Computed properties of HfCoSi (I4/mmm)

The starting structure is a calculated one from the Alexandria database (agm002021117).

Method
r2SCAN: meta-GGA DFT (our DFT code), gave the structure
HSE06: hybrid DFT (our DFT code), at the r2SCAN geometry
PBEsol: plane-wave DFT (our DFT code), relaxed for itself
MACE-MPA-0: machine-learned potential, relaxed for itself

Computing times, on virtual CPUs of a shared AMD EPYC server
Method | k-points | One run
r2SCAN (our DFT code) | 10×10×10 | 47 s on 1 CPU
r2SCAN (VASP) | 10×10×10 | not given
PBEsol (our DFT code) | 10×10×10 | 36 s on 1 CPU
mBEEF (VASP) | 10×10×10 | not given
r2SCAN+rVV10 (our DFT code) | 10×10×10 | 31 s on 1 CPU
HSE06 (our DFT code) | 10×10×10 | 44 s on 12 CPUs
HISS (our DFT code) | 10×10×10 | 46 s on 12 CPUs
MACE-MPA-0 | n/a | under 1 s on 1 CPU
One run is the wall time to compute the 6-atom cell from scratch, at fixed geometry with those k-points, plus any analysis of its bands, orbitals and charges, which differs between methods.

The properties listed below are for a state with no moment on Co. HSE06 tends to make a metal's bands too wide and its moments too large, so a GGA is often nearer to measurement. The density of states is a broadened average over interpolated bands, and can be 20% or more from the value at the Fermi level itself.

Structure
The crystal is tetragonal, I4/mmm (No. 139), with a = 3.699 Å, c = 12.715 Å. Its sites are Si 4e (0, 0, 0.3901); Co 4c (0, 1/2, 0); Hf 4e (0, 0, 0.1656).

Properties
Formation energy (eV/atom): r2SCAN gives −0.746, PBEsol gives −0.850, MACE-MPA-0 gives −0.772
Volume per atom (Å³): r2SCAN gives 14.49, PBEsol gives 14.32, MACE-MPA-0 gives 14.79
Bulk modulus (GPa): PBEsol gives 186, MACE-MPA-0 gives 156
Density of states at E_F (states/eV per atom): r2SCAN gives 0.55, HSE06 gives 0.43, PBEsol gives 0.63
Shear modulus (GPa): PBEsol gives 113, MACE-MPA-0 gives 85
Debye temperature from elasticity (K): PBEsol gives 452, MACE-MPA-0 gives 395
Highest phonon at Γ (cm⁻¹): PBEsol gives 421, MACE-MPA-0 gives 343

It has no band gap in r2SCAN, and the states at the Fermi level are mainly Co d and Hf d. It has none in HSE06 or HISS either.

Stability
At 0 K, PBEsol finds no imaginary vibration at the zone centre.